Relaxed structures: Li5TaO5

In Li5TaO5, one Ta atom in 6 was replaced by Nb, Hf or W. All runs used one cell of 66 atoms, in which the atoms and the lattice relaxed.

Nb substituting for Ta in Li5TaO5 (C2/m), 1 in 6, relaxed in PBEsol:
{"group": "C2/m", "cell": {"a": 12.488, "b": 11.991, "c": 9.683, "beta": 118.63}, "sites": [["Li", "4i", 0.0693, 0, 0.7614], ["Li", "4i", 0.0694, 0.5, 0.2609], ["Li", "4i", 0.1723, 0.5, 0.9597], ["Li", "4i", 0.1727, 0, 0.4599], ["Li", "4i", 0.2497, 0, 0.2496], ["Li", "8j", 0.0692, 0.1667, 0.2604], ["Li", "8j", 0.0694, 0.3334, 0.7609], ["Li", "8j", 0.1724, 0.1668, 0.9597], ["Li", "8j", 0.1726, 0.3333, 0.4596], ["Li", "8j", 0.25, 0.1666, 0.7501], ["Nb", "2a", 0, 0, 0], ["O", "2b", 0, 0.5, 0], ["O", "2c", 0, 0, 0.5], ["O", "4g", 0, 0.167, 0], ["O", "4h", 0, 0.3333, 0.5], ["O", "4i", 0.0867, 0, 0.2328], ["O", "4i", 0.087, 0.5, 0.7331], ["O", "4i", 0.1588, 0, 0.002], ["O", "4i", 0.1591, 0.5, 0.502], ["O", "8j", 0.0869, 0.1666, 0.7331], ["O", "8j", 0.0869, 0.3334, 0.2331], ["O", "8j", 0.1591, 0.1666, 0.5019], ["O", "8j", 0.1592, 0.3335, 0.002], ["Ta", "2d", 0, 0.5, 0.5], ["Ta", "4g", 0, 0.3333, 0], ["Ta", "4h", 0, 0.1666, 0.5]]}

Hf substituting for Ta in Li5TaO5 (C2/m), 1 in 6, spin-polarized, relaxed in PBEsol:
{"group": "C2/m", "cell": {"a": 12.502, "b": 12.041, "c": 9.707, "beta": 118.56}, "sites": [["Hf", "2a", 0, 0, 0], ["Li", "4i", 0.0679, 0, 0.7589], ["Li", "4i", 0.0697, 0.5, 0.2602], ["Li", "4i", 0.1694, 0.5, 0.9589], ["Li", "4i", 0.1731, 0, 0.4619], ["Li", "4i", 0.2498, 0, 0.2495], ["Li", "8j", 0.0686, 0.3333, 0.7599], ["Li", "8j", 0.0706, 0.1657, 0.2611], ["Li", "8j", 0.1724, 0.3335, 0.4593], ["Li", "8j", 0.1726, 0.1655, 0.9589], ["Li", "8j", 0.2497, 0.1666, 0.7496], ["O", "2b", 0, 0.5, 0], ["O", "2c", 0, 0, 0.5], ["O", "4g", 0, 0.171, 0], ["O", "4h", 0, 0.3335, 0.5], ["O", "4i", 0.0862, 0.5, 0.7323], ["O", "4i", 0.0907, 0, 0.2407], ["O", "4i", 0.1584, 0.5, 0.5008], ["O", "4i", 0.1645, 0, 0], ["O", "8j", 0.0861, 0.1674, 0.7322], ["O", "8j", 0.0872, 0.3348, 0.2331], ["O", "8j", 0.159, 0.3337, 0.0013], ["O", "8j", 0.1594, 0.1674, 0.5034], ["Ta", "2d", 0, 0.5, 0.5], ["Ta", "4g", 0, 0.3331, 0], ["Ta", "4h", 0, 0.1668, 0.5]]}

W substituting for Ta in Li5TaO5 (C2/m), 1 in 6, spin-polarized, relaxed in PBEsol:
{"group": "C2/m", "cell": {"a": 12.446, "b": 11.967, "c": 9.697, "beta": 118.46}, "sites": [["Li", "4i", 0.0661, 0, 0.7576], ["Li", "4i", 0.0693, 0.5, 0.2595], ["Li", "4i", 0.1713, 0.5, 0.959], ["Li", "4i", 0.1725, 0, 0.4601], ["Li", "4i", 0.2495, 0.5, 0.7439], ["Li", "8j", 0.069, 0.3335, 0.7604], ["Li", "8j", 0.0705, 0.1664, 0.2609], ["Li", "8j", 0.1714, 0.1687, 0.9582], ["Li", "8j", 0.1723, 0.3333, 0.4588], ["Li", "8j", 0.25, 0.1661, 0.7492], ["O", "2b", 0, 0.5, 0], ["O", "2c", 0, 0, 0.5], ["O", "4g", 0, 0.1664, 0], ["O", "4h", 0, 0.3334, 0.5], ["O", "4i", 0.0883, 0.5, 0.7329], ["O", "4i", 0.0884, 0, 0.2344], ["O", "4i", 0.1542, 0, 0.0011], ["O", "4i", 0.1591, 0.5, 0.501], ["O", "8j", 0.0866, 0.1661, 0.7328], ["O", "8j", 0.0871, 0.3339, 0.2335], ["O", "8j", 0.1595, 0.1668, 0.5023], ["O", "8j", 0.1598, 0.3338, 0.0014], ["Ta", "2d", 0, 0.5, 0.5], ["Ta", "4g", 0, 0.3323, 0], ["Ta", "4h", 0, 0.1668, 0.5], ["W", "2a", 0, 0, 0]]}
